Relaxed structures: In2GaAlAs4

Biaxial strain was applied to In2GaAlAs4 in the (100) plane. Positive strain is tensile. Indices refer to the conventional cell of the ordered crystal (Pmm2). On the tetragonal axes of the simpler crystal in which Al and Ga aren't told apart, (100) is of the type {100}. The atoms and the rest of the lattice relaxed, so that the only stress is the imposed one.

In2GaAlAs4 (Pmm2), relaxed in PBEsol (GPAW):
{"group": "Pmm2", "cell": {"a": 4.156, "b": 8.313, "c": 5.878}, "sites": [["Al", "1b", 0, 0.5, 0.0008], ["As", "1c", 0.5, 0, 0.2318], ["As", "1d", 0.5, 0.5, 0.2298], ["As", "2g", 0, 0.2507, 0.7691], ["Ga", "1a", 0, 0, 0.9994], ["In", "2h", 0.5, 0.2502, 0.5]]}

In2GaAlAs4 (Pmm2), -0.8% biaxial strain in the (100) plane, relaxed in PBEsol (GPAW):
{"group": "Pmm2", "cell": {"a": 4.18, "b": 8.246, "c": 5.831}, "sites": [["Al", "1b", 0, 0.5, 0.0019], ["As", "1c", 0.5, 0, 0.2306], ["As", "1d", 0.5, 0.5, 0.2284], ["As", "2g", 0, 0.2508, 0.7681], ["Ga", "1a", 0, 0, 0.0003], ["In", "2h", 0.5, 0.2502, 0.5013]]}

In2GaAlAs4 (Pmm2), -1.6% biaxial strain in the (100) plane, relaxed in PBEsol (GPAW):
{"group": "Pmm2", "cell": {"a": 4.205, "b": 8.18, "c": 5.783}, "sites": [["Al", "1b", 0, 0.5, 0.0032], ["As", "1c", 0.5, 0, 0.2291], ["As", "1d", 0.5, 0.5, 0.2269], ["As", "2g", 0, 0.2509, 0.7671], ["Ga", "1a", 0, 0, 0.0012], ["In", "2h", 0.5, 0.2502, 0.5026]]}

In2GaAlAs4 (Pmm2), -2.4% biaxial strain in the (100) plane, relaxed in PBEsol (GPAW):
{"group": "Pmm2", "cell": {"a": 4.232, "b": 8.113, "c": 5.736}, "sites": [["Al", "1b", 0, 0.5, 0.0046], ["As", "1c", 0.5, 0, 0.2276], ["As", "1d", 0.5, 0.5, 0.2251], ["As", "2g", 0, 0.251, 0.766], ["Ga", "1a", 0, 0, 0.0024], ["In", "2h", 0.5, 0.2502, 0.5041]]}

In2GaAlAs4 (Pmm2), -2.4% biaxial strain in the (100) plane, other dimensions held, relaxed in PBEsol (GPAW):
{"group": "Pmm2", "cell": {"a": 4.157, "b": 8.113, "c": 5.736}, "sites": [["Al", "1b", 0, 0.5, 0.0031], ["As", "1c", 0.5, 0, 0.229], ["As", "1d", 0.5, 0.5, 0.2267], ["As", "2g", 0, 0.2509, 0.7676], ["Ga", "1a", 0, 0, 0.0011], ["In", "2h", 0.5, 0.2502, 0.5024]]}
